Relaxed structures: K2TaNbO6

In K2TaNbO6, every K atom was replaced by Li, Na or Rb. Each began in the structure of K2TaNbO6, and the atoms and the lattice relaxed within its symmetry.

Li2TaNbO6 (Imm2), unstable to distortion according to a learned potential, relaxed in r2SCAN:
{"group": "Imm2", "cell": {"a": 5.516, "b": 7.739, "c": 5.802}, "sites": [["Li", "4d", 0, 0.2045, 0.5985], ["Nb", "2a", 0, 0, 0.9941], ["O", "4c", 0.2358, 0, 0.6828], ["O", "4c", 0.2433, 0.5, 0.6957], ["O", "4d", 0, 0.2489, 0.9281], ["Ta", "2b", 0, 0.5, 0.9797]]}

Na2TaNbO6 (Imm2), unstable to distortion according to a learned potential, relaxed in r2SCAN:
{"group": "Imm2", "cell": {"a": 5.59, "b": 7.852, "c": 5.635}, "sites": [["Na", "4d", 0, 0.2491, 0.5144], ["Nb", "2a", 0, 0, 0.9921], ["O", "4c", 0.2465, 0.5, 0.7141], ["O", "4c", 0.2466, 0, 0.7136], ["O", "4d", 0, 0.25, 0.9582], ["Ta", "2b", 0, 0.5, 0.9914]]}

Rb2TaNbO6 (Imm2), relaxed in r2SCAN:
{"group": "Imm2", "cell": {"a": 5.799, "b": 8.002, "c": 5.825}, "sites": [["Nb", "2a", 0, 0, 0.0045], ["O", "4c", 0.2427, 0.5, 0.2166], ["O", "4c", 0.2433, 0, 0.2173], ["O", "4d", 0, 0.2502, 0.9684], ["Rb", "4d", 0, 0.25, 0.4858], ["Ta", "2b", 0, 0.5, 0.0034]]}

Rb2TaNbO6 (Imm2), held on the lattice of K2TaNbO6, relaxed in r2SCAN:
{"group": "Imm2", "cell": {"a": 5.675, "b": 7.961, "c": 5.687}, "sites": [["Nb", "2a", 0, 0, 0.9951], ["O", "4c", 0.2477, 0.5, 0.2213], ["O", "4c", 0.2481, 0, 0.2217], ["O", "4d", 0, 0.2501, 0.9719], ["Rb", "4d", 0, 0.25, 0.4823], ["Ta", "2b", 0, 0.5, 0.9945]]}
